Relaxed structures: CoPt3Ni2

Films of CoPt3Ni2 with (100) faces were cut to different thicknesses. Each has the bulk's composition, and bare surfaces. Indices refer to the conventional cell of the ordered crystal (C2/m). The in-plane lattice was held at the bulk's, and all atoms relaxed.

CoPt3Ni2 (C2/m), spin-polarized, relaxed in r2SCAN:
{"group": "C2/m", "cell": {"a": 13.721, "b": 2.694, "c": 4.531, "beta": 108.51}, "sites": [["Co", "2d", 0, 0.5, 0.5], ["Ni", "4i", 0.1678, 0.5, 0.0078], ["Pt", "2a", 0, 0, 0], ["Pt", "4i", 0.1643, 0, 0.5183]]}

CoPt3Ni2 (C2/m), spin-polarized, relaxed in r2SCAN+rVV10:
{"group": "C2/m", "cell": {"a": 13.656, "b": 2.685, "c": 4.512, "beta": 108.41}, "sites": [["Co", "2d", 0, 0.5, 0.5], ["Ni", "4i", 0.168, 0.5, 0.0078], ["Pt", "2a", 0, 0, 0], ["Pt", "4i", 0.1642, 0, 0.518]]}

The (100) surface of CoPt3Ni2 (C2/m), 6.5 Å film, spin-polarized, relaxed in r2SCAN:
6
Lattice="2.6942 0 0 0 4.531 0 0 0 17.3358" pbc="T T F"
Ni 0 1.432 6.528
Pt 1.347 3.749 6.513
Pt 1.347 2.135 8.668
Co 0 4.4 8.668
Pt 1.347 0.52 10.823
Ni 0 2.838 10.808

The (100) surface of CoPt3Ni2 (C2/m), 6.5 Å film, spin-polarized, relaxed in PBEsol:
6
Lattice="2.6714 0 0 0 4.497 0 0 0 17.3358" pbc="T T F"
Pt 1.336 3.729 6.538
Ni 0 1.414 6.576
Pt 1.336 2.119 8.668
Co 0 4.367 8.668
Pt 1.336 0.509 10.798
Ni 0 2.824 10.759

The (100) surface of CoPt3Ni2 (C2/m), 6.5 Å film, spin-polarized, relaxed in r2SCAN+rVV10:
6
Lattice="2.685 0 0 0 4.5118 0 0 0 17.3358" pbc="T T F"
Ni 0 1.429 6.532
Pt 1.342 3.734 6.518
Pt 1.342 2.126 8.668
Co 0 4.382 8.668
Pt 1.342 0.517 10.818
Ni 0 2.823 10.804

The (100) surface of CoPt3Ni2 (C2/m), 12.9 Å film, spin-polarized, relaxed in r2SCAN:
12
Lattice="2.6942 0 0 0 4.531 0 0 0 23.7874" pbc="T T F"
Ni 0 1.415 6.522
Pt 1.347 3.734 6.461
Co 0 4.391 8.596
Pt 1.347 2.143 8.673
Pt 1.347 0.485 10.761
Ni 0 2.809 10.853
Ni 1.347 3.595 12.934
Pt 0 1.389 13.026
Pt 0 4.262 15.114
Co 1.347 2.014 15.191
Ni 1.347 0.458 17.265
Pt 0 2.67 17.327

The (100) surface of CoPt3Ni2 (C2/m), 12.9 Å film, spin-polarized, relaxed in r2SCAN+rVV10:
12
Lattice="2.685 0 0 0 4.5118 0 0 0 23.7874" pbc="T T F"
Ni 0 1.419 6.54
Pt 1.342 3.726 6.479
Co 0 4.382 8.607
Pt 1.342 2.144 8.687
Pt 1.342 0.486 10.765
Ni 0 2.8 10.859
Ni 1.342 3.578 12.928
Pt 0 1.38 13.022
Pt 0 4.234 15.1
Co 1.342 1.995 15.181
Ni 1.342 0.447 17.247
Pt 0 2.652 17.309

The (100) surface of CoPt3Ni2 (C2/m), 19.4 Å film, spin-polarized, relaxed in r2SCAN:
18
Lattice="2.6942 0 0 0 4.531 0 0 0 30.239" pbc="T T F"
Pt 1.347 3.726 6.432
Ni 0 1.406 6.492
Pt 1.347 2.123 8.641
Co 0 4.372 8.567
Pt 1.347 0.466 10.736
Ni 0 2.798 10.813
Ni 1.347 3.582 12.922
Pt 0 1.373 12.984
Co 1.347 2.004 15.12
Pt 0 4.27 15.12
Ni 1.347 0.426 17.317
Pt 0 2.636 17.255
Ni 0 1.211 19.427
Pt 1.347 3.543 19.503
Pt 1.347 1.886 21.598
Co 0 4.168 21.672
Ni 0 2.603 23.747
Pt 1.347 0.283 23.807

The (100) surface of CoPt3Ni2 (C2/m), 19.4 Å film, spin-polarized, relaxed in PBEsol:
18
Lattice="2.6714 0 0 0 4.497 0 0 0 30.239" pbc="T T F"
Pt 1.336 3.743 6.518
Ni 0 1.44 6.597
Co 0 4.405 8.623
Pt 1.336 2.165 8.706
Pt 1.336 0.497 10.772
Ni 0 2.808 10.855
Ni 1.336 3.566 12.944
Pt 0 1.369 13.004
Co 1.336 1.989 15.12
Pt 0 4.238 15.12
Pt 0 2.61 17.235
Ni 1.336 0.413 17.295
Ni 0 1.17 19.384
Pt 1.336 3.482 19.467
Pt 1.336 1.814 21.533
Co 0 4.071 21.616
Ni 0 2.539 23.642
Pt 1.336 0.236 23.721

The (100) surface of CoPt3Ni2 (C2/m), 19.4 Å film, spin-polarized, relaxed in r2SCAN+rVV10:
18
Lattice="2.685 0 0 0 4.5118 0 0 0 30.239" pbc="T T F"
Ni 0 1.412 6.523
Pt 1.342 3.72 6.464
Co 0 4.367 8.592
Pt 1.342 2.127 8.668
Pt 1.342 0.471 10.753
Ni 0 2.793 10.832
Ni 1.342 3.57 12.93
Pt 0 1.369 12.993
Co 1.342 1.996 15.12
Pt 0 4.252 15.12
Pt 0 2.622 17.246
Ni 1.342 0.422 17.309
Ni 0 1.199 19.407
Pt 1.342 3.52 19.486
Pt 1.342 1.865 21.571
Co 0 4.136 21.647
Ni 0 2.579 23.716
Pt 1.342 0.272 23.775
